Relaxed structures: KScNb2O6

Hydrostatic pressure was applied to KScNb2O6. The atoms and the lattice relaxed at each pressure.

KScNb2O6 (P4/mmm), at 5 GPa, relaxed in PBE (VASP):
{"group": "P4/mmm", "cell": {"a": 3.982, "c": 7.874}, "sites": [["K", "1c", 0.5, 0.5, 0], ["Nb", "2g", 0, 0, 0.2535], ["O", "1a", 0, 0, 0], ["O", "1b", 0, 0, 0.5], ["O", "4i", 0, 0.5, 0.2756], ["Sc", "1d", 0.5, 0.5, 0.5]]}

KScNb2O6 (P4/mmm), at 10 GPa, relaxed in PBE (VASP):
{"group": "P4/mmm", "cell": {"a": 3.949, "c": 7.819}, "sites": [["K", "1c", 0.5, 0.5, 0], ["Nb", "2g", 0, 0, 0.2531], ["O", "1a", 0, 0, 0], ["O", "1b", 0, 0, 0.5], ["O", "4i", 0, 0.5, 0.2756], ["Sc", "1d", 0.5, 0.5, 0.5]]}

KScNb2O6 (P4/mmm), at 15 GPa, relaxed in PBE (VASP):
{"group": "P4/mmm", "cell": {"a": 3.919, "c": 7.768}, "sites": [["K", "1c", 0.5, 0.5, 0], ["Nb", "2g", 0, 0, 0.2527], ["O", "1a", 0, 0, 0], ["O", "1b", 0, 0, 0.5], ["O", "4i", 0, 0.5, 0.2757], ["Sc", "1d", 0.5, 0.5, 0.5]]}

KScNb2O6 (P4/mmm), at 20 GPa, relaxed in PBE (VASP):
{"group": "P4/mmm", "cell": {"a": 3.893, "c": 7.722}, "sites": [["K", "1c", 0.5, 0.5, 0], ["Nb", "2g", 0, 0, 0.2524], ["O", "1a", 0, 0, 0], ["O", "1b", 0, 0, 0.5], ["O", "4i", 0, 0.5, 0.2757], ["Sc", "1d", 0.5, 0.5, 0.5]]}
